Relaxed structures: BiVO4

Films of BiVO4 with (110) faces were cut to different thicknesses. Each has the bulk's composition, and bare surfaces. The in-plane lattice was held at the bulk's, and all atoms relaxed.

BiVO4 (I41/amd), relaxed in PBE+U (SIESTA):
{"group": "I4_1/amd", "origin": 2, "cell": {"a": 7.472, "c": 6.538}, "sites": [["Bi", "4b", 0, 0.25, 0.375], ["O", "16h", 0, 0.0702, 0.705], ["V", "4a", 0, 0.25, 0.875]]}

The (110) surface of BiVO4 (I41/amd), 5.2 Å film, relaxed in PBE (VASP):
12
Lattice="6.1534 0 0 -2.741 5.5092 0 0 0 17.506" pbc="T T F"
O 4.936 1.37 6.484
O -1.524 4.139 6.484
V -1.37 2.755 7.394
Bi 3.077 0 7.669
O 3.287 2.301 8.341
O 0.125 3.208 8.341
O 1.495 0.454 9.165
O 1.917 5.055 9.165
Bi 1.706 2.755 9.837
V 0 0 10.112
O -0.153 1.385 11.022
O 3.565 4.124 11.022

The (110) surface of BiVO4 (I41/amd), 5.2 Å film, relaxed in PBE+U (SIESTA):
12
Lattice="6.2129 -0.003 0 -2.7702 5.5611 0 0 0 17.506" pbc="T T F"
O 4.985 1.376 6.463
O -1.542 4.182 6.463
V -1.385 2.781 7.374
Bi 3.106 -0.002 7.642
O 3.327 2.312 8.328
O 0.116 3.246 8.328
O 1.501 0.465 9.178
O 1.942 5.093 9.178
Bi 1.721 2.779 9.864
V 0 0 10.132
O -0.157 1.401 11.043
O 3.6 4.157 11.043

The (110) surface of BiVO4 (I41/amd), 7.8 Å film, relaxed in PBE (VASP):
18
Lattice="6.1534 0 0 -2.741 5.5092 0 0 0 20.1216" pbc="T T F"
O 4.938 1.348 6.505
O -1.526 4.162 6.505
V -1.37 2.755 7.415
Bi 3.077 0 7.599
O 3.327 2.253 8.373
O 0.085 3.256 8.373
O 1.394 0.404 9.128
O 2.019 5.105 9.128
V 0 0 10.061
Bi 1.706 2.755 10.061
O -0.259 1.428 10.993
O 3.671 4.081 10.993
O 2.877 1.527 11.749
O 0.535 3.982 11.749
Bi -1.37 2.755 12.522
V 3.077 0 12.707
O 4.406 0.488 13.617
O -0.993 5.022 13.617

The (110) surface of BiVO4 (I41/amd), 7.8 Å film, relaxed in PBE+U (SIESTA):
18
Lattice="6.2129 -0.003 0 -2.7702 5.5611 0 0 0 20.1216" pbc="T T F"
O 4.986 1.358 6.471
O -1.543 4.201 6.471
V -1.385 2.781 7.387
Bi 3.106 -0.002 7.559
O 3.36 2.274 8.348
O 0.083 3.285 8.348
O 1.403 0.418 9.124
O 2.04 5.14 9.124
V 0 0 10.061
Bi 1.721 2.779 10.061
O -0.251 1.442 10.997
O 3.693 4.116 10.997
O 2.904 1.537 11.774
O 0.539 4.021 11.774
Bi -1.385 2.781 12.562
V 3.106 -0.002 12.735
O 4.448 0.49 13.651
O -1.005 5.068 13.651

The (110) surface of BiVO4 (I41/amd), 10.5 Å film, relaxed in PBE (VASP):
24
Lattice="6.1534 0 0 -2.741 5.5092 0 0 0 22.7372" pbc="T T F"
O 4.936 1.359 6.467
O -1.524 4.15 6.467
V -1.37 2.755 7.378
Bi 3.077 0 7.603
O 3.312 2.272 8.335
O 0.1 3.237 8.335
O 1.424 0.437 9.094
O 1.988 5.072 9.094
Bi 1.706 2.755 9.914
V 0 0 10.041
O -0.234 1.394 10.978
O 3.646 4.116 10.978
O 2.843 1.394 11.76
O 0.569 4.116 11.76
V 3.077 0 12.696
Bi -1.37 2.755 12.823
O 4.501 0.437 13.643
O -1.088 5.072 13.643
O 0.235 2.272 14.402
O 3.177 3.237 14.402
Bi 0 0 15.134
V 1.706 2.755 15.359
O 1.86 1.359 16.27
O 1.553 4.15 16.27

The (110) surface of BiVO4 (I41/amd), 10.5 Å film, relaxed in PBE+U (SIESTA):
24
Lattice="6.2129 -0.003 0 -2.7702 5.5611 0 0 0 22.7372" pbc="T T F"
O 4.984 1.367 6.432
O -1.541 4.191 6.432
V -1.385 2.781 7.347
Bi 3.106 -0.002 7.561
O 3.349 2.286 8.308
O 0.094 3.273 8.308
O 1.424 0.447 9.09
O 2.019 5.111 9.09
Bi 1.721 2.779 9.929
V 0 0 10.046
O -0.234 1.415 10.983
O 3.677 4.143 10.983
O 2.872 1.413 11.754
O 0.57 4.145 11.754
V 3.106 -0.002 12.692
Bi -1.385 2.781 12.808
O 4.53 0.445 13.647
O -1.088 5.113 13.647
O 0.243 2.287 14.429
O 3.2 3.271 14.429
Bi 0 0 15.177
V 1.721 2.779 15.391
O 1.877 1.368 16.305
O 1.565 4.19 16.305
